Relaxed structures: GeSi5

In GeSi5, every Ge atom was replaced by C or Sn. Each began in the structure of GeSi5, and the atoms and the lattice relaxed within its symmetry.

CSi5 (Imm2), relaxed in PBE (VASP):
{"group": "Imm2", "cell": {"a": 3.569, "b": 10.862, "c": 5.117}, "sites": [["C", "2a", 0, 0, 0.498], ["Si", "2b", 0, 0.5, 0.1944], ["Si", "4d", 0, 0.1441, 0.2823], ["Si", "4d", 0, 0.3363, 0.4965]]}

SnSi5 (Imm2), held on the lattice of GeSi5, relaxed in PBE (VASP):
{"group": "Imm2", "cell": {"a": 3.902, "b": 11.69, "c": 5.506}, "sites": [["Si", "2b", 0, 0.5, 0.7145], ["Si", "4d", 0, 0.1789, 0.7674], ["Si", "4d", 0, 0.3308, 0.4993], ["Sn", "2a", 0, 0, 0.5023]]}
